Relaxed structures: Sr2SiO4

In Sr2SiO4, a fraction x of the Si atoms was replaced by Ge. Every composition used one cell of 14 atoms with 2 of these sites, and the atoms and the lattice relaxed.

Sr2SiO4 (I4/mmm), relaxed in N12 (VASP):
{"group": "I4/mmm", "cell": {"a": 3.682, "c": 12.148}, "sites": [["O", "4c", 0, 0.5, 0], ["O", "4e", 0, 0, 0.1466], ["Si", "2a", 0, 0, 0], ["Sr", "4e", 0, 0, 0.3557]]}

Sr2SiO4 (I4/mmm), relaxed in rSCAN (VASP):
{"group": "I4/mmm", "cell": {"a": 3.702, "c": 12.234}, "sites": [["O", "4c", 0, 0.5, 0], ["O", "4e", 0, 0, 0.1466], ["Si", "2a", 0, 0, 0], ["Sr", "4e", 0, 0, 0.3551]]}

Sr4SiGeO8 (Cmmm), relaxed in PBEsol (Quantum ESPRESSO):
{"group": "Cmmm", "cell": {"a": 5.32, "b": 12.227, "c": 5.32}, "sites": [["Ge", "2a", 0, 0, 0], ["O", "4i", 0, 0.1545, 0], ["O", "4j", 0, 0.3515, 0.5], ["O", "8o", 0.2432, 0.5, 0.2573], ["Si", "2c", 0, 0.5, 0.5], ["Sr", "4i", 0, 0.3565, 0], ["Sr", "4j", 0, 0.1454, 0.5]]}

Sr4SiGeO8 (Cmmm), relaxed in N12 (VASP):
{"group": "Cmmm", "cell": {"a": 5.3, "b": 12.202, "c": 5.3}, "sites": [["Ge", "2a", 0, 0, 0], ["O", "4i", 0, 0.1536, 0], ["O", "4j", 0, 0.3526, 0.5], ["O", "8o", 0.2431, 0.5, 0.2574], ["Si", "2c", 0, 0.5, 0.5], ["Sr", "4i", 0, 0.3566, 0], ["Sr", "4j", 0, 0.1452, 0.5]]}

Sr4SiGeO8 (Cmmm), relaxed in rSCAN (VASP):
{"group": "Cmmm", "cell": {"a": 5.326, "b": 12.305, "c": 5.327}, "sites": [["Ge", "2a", 0, 0, 0], ["O", "4i", 0, 0.1537, 0], ["O", "4j", 0, 0.3528, 0.5], ["O", "8o", 0.2431, 0.5, 0.2575], ["Si", "2c", 0, 0.5, 0.5], ["Sr", "4i", 0, 0.3563, 0], ["Sr", "4j", 0, 0.1456, 0.5]]}

Sr4SiGeO8 (Cmmm), relaxed in AM05 (SIESTA):
{"group": "Cmmm", "cell": {"a": 5.346, "b": 12.286, "c": 5.345}, "sites": [["Ge", "2a", 0, 0, 0], ["O", "4i", 0, 0.155, 0], ["O", "4j", 0, 0.3512, 0.5], ["O", "8o", 0.2427, 0.5, 0.2578], ["Si", "2c", 0, 0.5, 0.5], ["Sr", "4i", 0, 0.3568, 0], ["Sr", "4j", 0, 0.1452, 0.5]]}

Sr2GeO4 (I4/mmm), relaxed in HSE06 (VASP):
{"group": "I4/mmm", "cell": {"a": 3.836, "c": 12.343}, "sites": [["Ge", "2a", 0, 0, 0], ["O", "4c", 0, 0.5, 0], ["O", "4e", 0, 0, 0.1532], ["Sr", "4e", 0, 0, 0.3559]]}

Sr2GeO4 (I4/mmm), relaxed in N12 (VASP):
{"group": "I4/mmm", "cell": {"a": 3.821, "c": 12.242}, "sites": [["Ge", "2a", 0, 0, 0], ["O", "4c", 0, 0.5, 0], ["O", "4e", 0, 0, 0.1542], ["Sr", "4e", 0, 0, 0.3558]]}

Sr2GeO4 (I4/mmm), relaxed in rSCAN (VASP):
{"group": "I4/mmm", "cell": {"a": 3.84, "c": 12.356}, "sites": [["Ge", "2a", 0, 0, 0], ["O", "4c", 0, 0.5, 0], ["O", "4e", 0, 0, 0.1542], ["Sr", "4e", 0, 0, 0.3556]]}

Sr2GeO4 (I4/mmm), relaxed in AM05 (SIESTA):
{"group": "I4/mmm", "cell": {"a": 3.861, "c": 12.329}, "sites": [["Ge", "2a", 0, 0, 0], ["O", "4c", 0, 0.5, 0], ["O", "4e", 0, 0, 0.1555], ["Sr", "4e", 0, 0, 0.3563]]}
